Crystal record: Ba3Mo2O7 (I4/mmm)

Ba3Mo2O7 was modelled from Ba3Zr2O7 (I4/mmm) by replacing Zr by Mo.

Structure relaxed by PBEsol in the program Quantum ESPRESSO. Relaxed separately: the machine-learned potential PET-OMat-S.

Computing times, on virtual CPUs of a shared server
Method | k-points | One run
PBEsol (Quantum ESPRESSO) | 8×8×8 | 2.4 min on 16 CPUs
PET-OMat-S | n/a | under 1 s on 1 CPU
One run is the wall time to compute the 12-atom cell from scratch, at fixed geometry with those k-points, plus any analysis of its bands, orbitals and charges, which differs between methods.

The density of states is a broadened average over interpolated bands, and can be 20% or more from the value at the Fermi level itself.

Tetragonal, I4/mmm (No. 139), with a = 4.022 Å, c = 21.254 Å
O 8g (0, 1/2, 0.0942), 2b (0, 0, 1/2), 4e (0, 0, 0.3107)
Mo 4e (0, 0, 0.4065)
Ba 2a (0, 0, 0), 4e (0, 0, 0.1847)

Method | Formation energy (eV/atom) | Volume per atom (Å³) | Bulk modulus (GPa) | Density of states within 0.4 eV of E_F (states/eV per atom)
PBEsol | −2.543 | 14.33 | n/a | 0.37
PET-OMat-S | n/a | 15.65 | 109 | n/a

It has no band gap in PBEsol, and the states at the Fermi level are mainly Mo d and O p.

At 0 K, PET-OMat-S finds it unstable, with imaginary vibration in a supercell of 48 atoms (down to 594i cm⁻¹).